Relaxed structures: HFeSe2

Biaxial strain was applied to HFeSe2 in the (001) plane. Positive strain is tensile. Indices refer to the conventional cell of the ordered crystal (Pnnm). The atoms and the rest of the lattice relaxed, so that the only stress is the imposed one.

HFeSe2 (Pnnm), -2% biaxial strain in the (001) plane, spin-polarized, relaxed in PBE (Quantum ESPRESSO):
{"group": "Pnnm", "cell": {"a": 5.174, "b": 5.788, "c": 3.716}, "sites": [["Fe", "2d", 0, 0.5, 0.5], ["H", "2b", 0, 0, 0.5], ["Se", "4g", 0.2274, 0.6651, 0]]}

HFeSe2 (Pnnm), -1% biaxial strain in the (001) plane, spin-polarized, relaxed in PBE (Quantum ESPRESSO):
{"group": "Pnnm", "cell": {"a": 5.226, "b": 5.848, "c": 3.693}, "sites": [["Fe", "2d", 0, 0.5, 0.5], ["H", "2b", 0, 0, 0.5], ["Se", "4g", 0.2294, 0.6641, 0]]}

HFeSe2 (Pnnm), +1% biaxial strain in the (001) plane, spin-polarized, relaxed in PBE (Quantum ESPRESSO):
{"group": "Pnnm", "cell": {"a": 5.332, "b": 5.966, "c": 3.648}, "sites": [["Fe", "2d", 0, 0.5, 0.5], ["H", "2b", 0, 0, 0.5], ["Se", "4g", 0.2332, 0.6623, 0]]}

HFeSe2 (Pnnm), +2% biaxial strain in the (001) plane, spin-polarized, relaxed in PBE (Quantum ESPRESSO):
{"group": "Pnnm", "cell": {"a": 5.385, "b": 6.025, "c": 3.624}, "sites": [["Fe", "2d", 0, 0.5, 0.5], ["H", "2b", 0, 0, 0.5], ["Se", "4g", 0.2353, 0.6617, 0]]}

HFeSe2 (Pnnm), +2% biaxial strain in the (001) plane, other dimensions held, spin-polarized, relaxed in PBE (Quantum ESPRESSO):
{"group": "Pnnm", "cell": {"a": 5.385, "b": 6.025, "c": 3.67}, "sites": [["Fe", "2d", 0, 0.5, 0.5], ["H", "2b", 0, 0, 0.5], ["Se", "4g", 0.2342, 0.6613, 0]]}
